Relaxed structures: InMnVF6

The V and Mn atoms of InMnVF6 were arranged in different patterns on the sites that they share. All patterns used one cell of 18 atoms with 4 of these sites, and the atoms and the lattice relaxed.

InMnVF6 (P312), spin-polarized, relaxed in PBEsol (VASP):
{"group": "P312", "cell": {"a": 5.477, "c": 5.662}, "sites": [["F", "6l", 0.0535, 0.3547, 0.8103], ["In", "1f", "2/3", "1/3", 0.5], ["Mn", "1a", 0, 0, 0], ["V", "1c", "1/3", "2/3", 0]]}

InMnVF6 (P-31c), spin-polarized, relaxed in PBEsol (VASP):
{"group": "P-31c", "cell": {"a": 5.478, "c": 11.317}, "sites": [["F", "12i", 0.0215, 0.387, 0.8449], ["In", "2b", 0, 0, 0], ["Mn", "2c", "1/3", "2/3", 0.25], ["V", "2d", "1/3", "2/3", 0.75]]}
